Computed properties of Cs2PuO2F4 (C2/m)

Cs2PuO2F4 was modelled from Cs2PuO2Cl4 (C2/m) by replacing Cl by F.

Method
We optimised the atoms and lattice with plane-wave PBEsol in VASP, keeping the symmetry. We then ran the hybrid HSE06 (VASP) on the result. For comparison we relaxed it with the machine-learned potential SevenNet-0.

Computing times, on virtual CPUs of a shared Intel Xeon server
Method | k-points | One run
PBEsol (VASP) | 4×4×5 | 2.4 min on 8 CPUs
r2SCAN (VASP) | 4×4×5 | 10 min on 4 CPUs
TASK (VASP) | 4×4×5 | 10 min on 4 CPUs
HSE06 (VASP) | 3×3×3 | 17 min on 16 CPUs
SevenNet-0 | n/a | under 1 s on 1 CPU
One run is the wall time to compute the 9-atom cell from scratch, at fixed geometry with those k-points, plus any analysis of its bands, orbitals and charges, which differs between methods. Semilocal runs correct the energies, forces and stresses of HSE06 (VASP) for a coarse k-mesh, and a single run's time leaves them out.

In compounds of U, Np and Pu the orbital moment opposes the spin and is usually the larger, so a spin moment doesn't compare with a measured moment. Spin-orbit coupling is strong in a 5f shell, and a method leaves it out unless its name or settings say otherwise. Spin-orbit coupling splits 5f bands by about 1 eV, so the gaps, masses and densities of states of a method without it are rough. Energies that count from Pu use its fcc form with parallel spins, and not the stable α phase. PBEsol: Without a Hubbard U, the 5f levels lie too near the Fermi level, and PBEsol's volumes for magnetic 5f compounds are typically 4 to 5% below the measured ones. HSE06: A partly filled 5f shell can settle in one of several states, which need not be the lowest, nor the same in every cell. The HSE06 k-mesh is coarse, which can put its gap about 0.1 eV off. The spins were started parallel, and another order may lie lower.

Structure
The crystal is monoclinic, C2/m (No. 12), with a = 10.942 Å, b = 6.557 Å, c = 4.962 Å, β = 91.2°. Its sites are O 4i (0.1316, 0, 0.223); F 8j (0.4121, 0.257, 0.220); Cs 4i (0.6630, 0, 0.301); Pu 2a (0, 0, 0).

Properties
Property | Method and value
Band gap (eV) | PBEsol gives 0.26, HSE06 gives 3.93
Formation energy (eV/atom) | PBEsol gives −2.970, SevenNet-0 gives −2.888
Spin moment per atom (μB) | PBEsol gives 0.22, HSE06 gives 0.22
Volume per atom (Å³) | PBEsol gives 19.77, SevenNet-0 gives 21.34

The PBEsol gap is so narrow that the bands may be crossed or inverted.

Stability
At 0 K, SevenNet-0 finds no imaginary vibration in a supercell of 72 atoms.